Computed properties of MgCd3Te3Se (Pm)

This crystal was modelled from MgCd3S3Se (Pm; itself made from CdS by substitution) by replacing S by Te.

We optimised the atoms and lattice with plane-wave r2SCAN in our DFT code, keeping the symmetry. We then ran the hybrid HSE06 (VASP) and the hybrid r2SCANh+SOC (our DFT code) on the result. For comparison we relaxed it with PBEsol (our DFT code).

Computing times, on virtual CPUs of a shared AMD EPYC server
Method | k-points | One run
r2SCAN (our DFT code) | 4×6×4 | 1.7 min on 1 CPU
PBEsol (our DFT code) | 4×6×4 | 66 s on 1 CPU
MS1 (VASP) | 4×6×4 | not given
HSE06 (VASP) | 2×3×2 | not given
r2SCANh+SOC (our DFT code) | 2×3×2 | 3.1 min on 4 CPUs
One run is the wall time to compute the 8-atom cell from scratch, at fixed geometry with those k-points, plus any analysis of its bands, orbitals and charges, which differs between methods.

r2SCANh is a global hybrid on r2SCAN.

The crystal is monoclinic (Pm). Its primitive cell in extended XYZ format, in Å:
8
Lattice="7.4333 0 0.0018 0 4.5487 0 0.002 0 7.8586" pbc="T T T"
Mg 0.041 2.274 5.241
Te 0.925 0 6.555
Te 4.686 2.274 5.228
Te 0.911 2.274 2.605
Se 4.606 0 1.329
Cd 3.761 0 6.649
Cd 3.756 2.274 2.526
Cd 7.279 0 1.309

Mg has 4 Te at 2.77 to 2.79 Å.

Band gap (eV): r2SCAN gives 1.29, HSE06 gives 1.68, PBEsol gives 0.76, r2SCANh+SOC gives 1.58
Formation energy (eV/atom): r2SCAN gives −0.728, PBEsol gives −0.527
Volume per atom (Å³): r2SCAN gives 33.21, PBEsol gives 32.37
Bulk modulus (GPa): PBEsol gives 42
Harmonic-mean electron mass (m_e): r2SCAN gives 0.126, PBEsol gives 0.085
Harmonic-mean hole mass (m_e): r2SCAN gives 0.34, PBEsol gives 0.26
Shear modulus (GPa): PBEsol gives 13
Debye temperature from elasticity (K): PBEsol gives 165

In r2SCAN the gap is direct; the valence edge is mainly Te p.

At 0 K, r2SCAN finds no imaginary vibration at the zone centre.